Relaxed structures: GeSc2SeTe3

In GeSc2SeTe3, a fraction x of the Te atoms was replaced by S. Every composition used one cell of 7 atoms with 3 of these sites, and the atoms and the lattice relaxed.

GeSc2SeS3 (Imm2), relaxed in PBEsol (GPAW):
{"group": "Imm2", "cell": {"a": 5.267, "b": 5.275, "c": 10.373}, "sites": [["Ge", "2a", 0, 0, 0.9876], ["S", "2a", 0, 0, 0.2594], ["S", "2a", 0, 0, 0.7454], ["S", "2b", 0, 0.5, 0.5057], ["Sc", "2a", 0, 0, 0.4973], ["Sc", "2b", 0, 0.5, 0.7482], ["Se", "2b", 0, 0.5, 0.0063]]}
